Relaxed structures: CaNb3O6

In CaNb3O6, one O atom in 24 (site 3 of 3) was replaced by Cl or Se. All runs used one cell of 40 atoms, in which the atoms and the lattice relaxed.

Cl substituting for O (site 3 of 3) in CaNb3O6 (Immm), 1 in 24, relaxed in r2SCAN:
40
Lattice="-6.7718 -0.0271 0.0653 -0.0284 -7.1105 0.0607 -0.0991 -0.0874 10.3636" pbc="T T T"
Ca -1.689 -7.111 0.095
Nb -1.968 -3.539 0.059
Cl -5.67 -4.968 1.221
O -5.203 -2.15 1.406
O -1.642 -4.989 1.54
O -1.576 -2.207 1.51
O -3.431 -0.046 1.704
O -0.079 -0.081 1.762
Nb -3.465 -5.231 2.381
Nb -3.442 -2.022 2.362
Nb -0.071 -1.657 2.95
Nb -0.241 -5.595 3.082
O -3.462 -3.61 3.586
O -0.103 -3.617 3.635
O -5.01 -1.47 3.842
O -5.106 -5.801 3.853
O -2.026 -5.783 3.935
O -1.906 -1.468 3.873
Nb -5.522 -0.079 5.244
Ca -5.117 -3.653 5.269
Ca -1.802 -3.568 5.262
Nb -1.368 -0.073 5.25
O -4.985 -5.78 6.629
O -4.994 -1.484 6.589
O -1.862 -1.464 6.641
O -1.877 -5.765 6.673
O -6.84 -3.629 6.915
O -3.431 -3.621 6.905
Nb -6.793 -5.563 7.601
Nb -6.796 -1.672 7.566
Nb -3.409 -5.218 8.129
Nb -3.41 -2.001 8.104
O -6.861 -7.152 8.831
O -3.461 -7.164 8.789
O -5.204 -4.927 8.916
O -5.308 -2.172 8.918
O -1.587 -5.019 9.042
O -1.535 -2.23 9.024
Nb -4.544 -3.487 10.27
Ca -5.162 -0.323 10.368

Cl substituting for O (site 3 of 3) in CaNb3O6 (Immm), 1 in 24, relaxed in PBEsol:
40
Lattice="-6.7165 -0.0261 0.0634 -0.0272 -7.0944 0.0585 -0.0961 -0.0846 10.2899" pbc="T T T"
Ca -1.683 -7.094 0.094
Nb -1.945 -3.532 0.058
Cl -5.621 -4.986 1.195
O -5.193 -2.163 1.417
O -1.628 -4.976 1.525
O -1.545 -2.202 1.492
O -3.403 -0.053 1.703
O -0.082 -0.073 1.751
Nb -3.406 -2.005 2.339
Nb -3.448 -5.22 2.364
Nb -0.051 -1.656 2.926
Nb -0.237 -5.572 3.061
O -3.431 -3.595 3.556
O -0.093 -3.607 3.592
O -5.042 -5.786 3.818
O -4.943 -1.458 3.817
O -1.887 -1.46 3.834
O -2.023 -5.766 3.906
Ca -5.077 -3.645 5.233
Ca -1.779 -3.546 5.22
Nb -5.459 -0.072 5.206
Nb -1.366 -0.069 5.21
O -4.933 -1.474 6.544
O -4.931 -5.762 6.583
O -1.874 -5.757 6.63
O -1.863 -1.456 6.589
O -6.787 -3.614 6.867
O -3.402 -3.609 6.858
Nb -6.739 -5.543 7.541
Nb -6.738 -1.666 7.502
Nb -3.374 -1.99 8.046
Nb -3.384 -5.208 8.075
O -3.437 -7.144 8.721
O -6.807 -7.135 8.762
O -5.181 -4.894 8.845
O -5.262 -2.167 8.859
O -1.56 -5.001 8.975
O -1.517 -2.221 8.953
Nb -4.521 -3.483 10.212
Ca -5.118 -0.346 10.301

Cl substituting for O (site 3 of 3) in CaNb3O6 (Immm), 1 in 24, relaxed in HSE06:
40
Lattice="-6.7646 -0.0247 0.0591 -0.0261 -7.0692 0.0599 -0.0898 -0.0859 10.3377" pbc="T T T"
Ca -1.666 -0.008 0.034
Nb -1.966 -3.519 0.06
Cl -5.653 -4.93 1.226
O -5.178 -2.136 1.39
O -1.627 -4.949 1.539
O -1.581 -2.198 1.513
O -3.423 -0.043 1.696
O -0.081 -0.081 1.767
Nb -3.448 -5.189 2.362
Nb -3.438 -2.021 2.353
Nb -0.077 -1.642 2.95
Nb -0.236 -5.563 3.078
O -3.443 -3.588 3.58
O -0.099 -3.591 3.619
O -5.108 -5.767 3.838
O -5.011 -1.456 3.824
O -2.011 -5.754 3.922
O -1.9 -1.45 3.862
Ca -5.104 -3.63 5.241
Ca -1.793 -3.55 5.246
Nb -5.529 -0.079 5.224
Nb -1.356 -0.072 5.238
O -4.99 -5.746 6.612
O -5.008 -1.478 6.569
O -1.835 -1.459 6.626
O -1.853 -5.726 6.655
O -6.825 -3.609 6.896
O -3.422 -3.601 6.88
Nb -6.784 -1.662 7.545
Nb -6.778 -5.528 7.574
Nb -3.397 -5.173 8.109
Nb -3.41 -1.997 8.087
O -6.839 -7.103 8.789
O -3.443 -7.12 8.756
O -5.185 -4.905 8.893
O -5.311 -2.163 8.886
O -1.579 -4.981 9.008
O -1.523 -2.22 8.999
Nb -4.517 -3.463 10.236
Ca -5.131 -0.307 10.334

Se substituting for O (site 3 of 3) in CaNb3O6 (Immm), 1 in 24, relaxed in r2SCAN:
40
Lattice="-6.7555 -0.0352 0.0949 -0.0371 -7.1532 0.0766 -0.1448 -0.1104 10.3992" pbc="T T T"
Ca -1.644 -7.073 0.115
Nb -1.957 -3.565 0.087
Se -5.809 -5.027 1.141
O -5.187 -2.131 1.44
O -1.764 -5.047 1.573
O -1.581 -2.267 1.557
O -3.403 -0.068 1.742
O -0.167 -0.13 1.844
Nb -3.575 -5.283 2.387
Nb -3.436 -2.029 2.375
Nb -0.087 -1.687 2.998
Nb -0.246 -5.629 3.133
O -3.508 -3.651 3.569
O -0.131 -3.656 3.686
O -5.013 -1.499 3.898
O -1.917 -1.506 3.92
O -5.099 -5.852 3.955
O -2.034 -5.829 3.997
Ca -5.123 -3.705 5.326
Ca -1.842 -3.619 5.278
Nb -5.526 -0.104 5.301
Nb -1.397 -0.087 5.28
O -4.998 -1.52 6.634
O -5.001 -5.841 6.686
O -1.908 -5.826 6.726
O -1.884 -1.477 6.68
O -6.865 -3.671 6.97
O -3.432 -3.651 6.962
Nb -6.795 -1.714 7.606
Nb -6.806 -5.614 7.662
Nb -3.428 -5.26 8.181
Nb -3.389 -2.022 8.156
O -3.476 -7.22 8.841
O -6.868 -7.222 8.867
O -5.216 -4.913 8.902
O -5.293 -2.196 8.955
O -1.612 -5.062 9.096
O -1.542 -2.264 9.077
Nb -4.597 -3.52 10.328
Ca -5.152 -0.388 10.409

Se substituting for O (site 3 of 3) in CaNb3O6 (Immm), 1 in 24, relaxed in PBEsol:
40
Lattice="-6.6979 -0.0337 0.0912 -0.0352 -7.1316 0.0769 -0.1389 -0.1112 10.3301" pbc="T T T"
Ca -1.642 -7.035 0.12
Nb -1.927 -3.555 0.089
Se -5.78 -5.028 1.105
O -5.172 -2.145 1.449
O -1.548 -2.264 1.545
O -1.753 -5.031 1.564
O -3.38 -0.075 1.733
O -0.161 -0.124 1.828
Nb -3.561 -5.265 2.37
Nb -3.398 -2.021 2.357
Nb -0.064 -1.685 2.978
Nb -0.236 -5.613 3.117
O -3.475 -3.638 3.549
O -0.116 -3.646 3.645
O -5.024 -5.839 3.918
O -4.939 -1.485 3.872
O -1.898 -1.501 3.885
O -2.027 -5.813 3.968
Ca -1.814 -3.601 5.238
Nb -1.392 -0.087 5.24
Ca -5.081 -3.695 5.296
Nb -5.456 -0.099 5.263
O -4.942 -5.817 6.643
O -4.933 -1.509 6.591
O -1.882 -1.468 6.632
O -1.9 -5.813 6.683
O -0.11 -3.621 6.833
O -3.397 -3.638 6.918
Nb -6.734 -1.707 7.545
Nb -6.747 -5.596 7.605
Nb -3.399 -5.249 8.13
Nb -3.352 -2.012 8.102
O -6.813 -7.202 8.804
O -3.448 -7.195 8.778
O -5.188 -4.882 8.842
O -5.244 -2.189 8.899
O -1.582 -5.043 9.031
O -1.52 -2.258 9.011
Nb -4.561 -3.51 10.268
Ca -5.109 -0.409 10.354
